B3N2P (Fmm2)

The starting structure is that of BN (Fmm2), with 1/3 of the N replaced by P in one ordered arrangement.

How was it computed?
Structure relaxed by r2SCAN+D3(BJ) in the program VASP. Also run on that structure: the hybrid HSE06+D3(BJ) (VASP). Relaxed separately: rev-vdW-DF2 (VASP).

Computing times, on virtual CPUs of a shared AMD EPYC server
Method | k-points | One run
r2SCAN+D3(BJ) (VASP) | 14×14×14 | not given
r2SCAN+D3(BJ) (GPAW) | 14×14×14 | 35 min on 8 CPUs
rev-vdW-DF2 (VASP) | 14×14×14 | not given
r2SCAN+D4 (VASP) | 14×14×14 | not given
HSE06+D3(BJ) (VASP) | 8×8×8 | not given
RPA@r2SCAN (VASP) | n/a | not given
One run is the wall time to compute the 6-atom cell from scratch, at fixed geometry with those k-points, plus any analysis of its bands, orbitals and charges, which differs between methods. The RPA's time for a cell covers about twenty starts of its program, on the primitive cell and several k-meshes, which count as one run.

A machine-learned potential finds that this structure, once disturbed, distorts and gains at least 181 meV per atom. The formation energy's elemental references include orthorhombic P.

Where are the atoms?
The crystal is orthorhombic (Fmm2). Its primitive cell in extended XYZ format, in Å:
6
Lattice="2.7034 0 0 -1.3517 -3.5501 0 -1.3517 0 -7.2014" pbc="T T T"
B 0 0 -0.009
B 0 0 -5.089
B 1.352 0 -2.126
N 0 0 -1.462
N 0 0 -6.535
P 1.352 0 -3.982

What is known of its stability?
The RPA's numerical error is about 5 meV per atom in a crystal with a clear gap and 15 in one without, or at times three times that, so it doesn't resolve smaller differences. In RPA@r2SCAN (VASP), at the r2SCAN+D3(BJ) geometry, this crystal's formation energy from the elements is −0.526 eV/atom.

What does the calculation predict?
Band gap (eV): r2SCAN+D3(BJ) gives 0.49, HSE06+D3(BJ) gives 1.22, rev-vdW-DF2 gives 0.25
Formation energy (eV/atom): r2SCAN+D3(BJ) gives −0.616, rev-vdW-DF2 gives −0.568
Volume per atom (Å³): r2SCAN+D3(BJ) gives 11.52, rev-vdW-DF2 gives 11.44
Harmonic-mean electron mass (m_e): r2SCAN+D3(BJ) gives 0.442
Harmonic-mean hole mass (m_e): r2SCAN+D3(BJ) gives 0.42

In r2SCAN+D3(BJ) the gap is indirect; the valence edge is mainly B p and P p; the conduction edge is mainly B p. The tight-binding model GFN1-xTB disagrees on the harmonic-mean electron mass, giving 0.957 m_e.